Relaxed structures: LaNiNb2O7Cl

In LaNiNb2O7Cl, every Cl atom was replaced by F, Br or I. Each began in the structure of LaNiNb2O7Cl, and the atoms and the lattice relaxed within its symmetry.

LaNiNb2O7F (P4/mmm), spin-polarized, unstable to distortion according to a learned potential, relaxed in PBEsol (VASP):
{"group": "P4/mmm", "cell": {"a": 3.809, "c": 11.765}, "sites": [["F", "1b", 0, 0, 0.5], ["La", "1a", 0, 0, 0], ["Nb", "2h", 0.5, 0.5, 0.1949], ["Ni", "1d", 0.5, 0.5, 0.5], ["O", "1c", 0.5, 0.5, 0], ["O", "2h", 0.5, 0.5, 0.3465], ["O", "4i", 0, 0.5, 0.1553]]}

LaNiNb2O7I (P4/mmm), unstable to distortion according to a learned potential, relaxed in PBEsol (VASP):
{"group": "P4/mmm", "cell": {"a": 3.887, "c": 11.574}, "sites": [["I", "1b", 0, 0, 0.5], ["La", "1a", 0, 0, 0], ["Nb", "2h", 0.5, 0.5, 0.1897], ["Ni", "1d", 0.5, 0.5, 0.5], ["O", "1c", 0.5, 0.5, 0], ["O", "2h", 0.5, 0.5, 0.3443], ["O", "4i", 0, 0.5, 0.1541]]}
